Relaxed structures: Ru4GeSi3

In Ru4GeSi3, one Ru atom in 16 (next to 1 Ge, 6 Ru and 6 Si) was replaced by Mn or Co. All runs used one cell of 32 atoms, in which the atoms and the lattice relaxed.

Mn substituting for Ru (next to 1 Ge, 6 Ru and 6 Si) in Ru4GeSi3 (R3), 1 in 16, relaxed in PBEsol (Quantum ESPRESSO):
{"group": "R3", "cell": {"a": 13.275, "c": 8.227}, "sites": [["Ge", "3a", 0, 0, 0.1537], ["Ge", "9b", 0.001, 0.5002, 0.1601], ["Mn", "3a", 0, 0, 0.867], ["Ru", "9b", 0.0024, 0.6269, 0.3782], ["Ru", "9b", 0.0028, 0.1263, 0.3781], ["Ru", "9b", 0.0399, 0.208, 0.7135], ["Ru", "9b", 0.166, 0.3336, 0.2], ["Ru", "9b", 0.1704, 0.4612, 0.7109], ["Si", "9b", 0.0519, 0.8596, 0.946], ["Si", "9b", 0.0563, 0.3577, 0.9454], ["Si", "9b", 0.1345, 0.1094, 0.615], ["Si", "9b", 0.1418, 0.6973, 0.946]]}

Co substituting for Ru (next to 1 Ge, 6 Ru and 6 Si) in Ru4GeSi3 (R3), 1 in 16, spin-polarized, relaxed in PBEsol (Quantum ESPRESSO):
{"group": "R3", "cell": {"a": 13.267, "c": 8.23}, "sites": [["Co", "3a", 0, 0, 0.8633], ["Ge", "3a", 0, 0, 0.1532], ["Ge", "9b", 0.0004, 0.4993, 0.1611], ["Ru", "9b", 0.0021, 0.6265, 0.378], ["Ru", "9b", 0.003, 0.1264, 0.3779], ["Ru", "9b", 0.0396, 0.2071, 0.7131], ["Ru", "9b", 0.1662, 0.3335, 0.2006], ["Ru", "9b", 0.1717, 0.4622, 0.7133], ["Si", "9b", 0.0521, 0.86, 0.9457], ["Si", "9b", 0.0557, 0.3573, 0.9457], ["Si", "9b", 0.1353, 0.1103, 0.6128], ["Si", "9b", 0.1416, 0.6971, 0.9464]]}
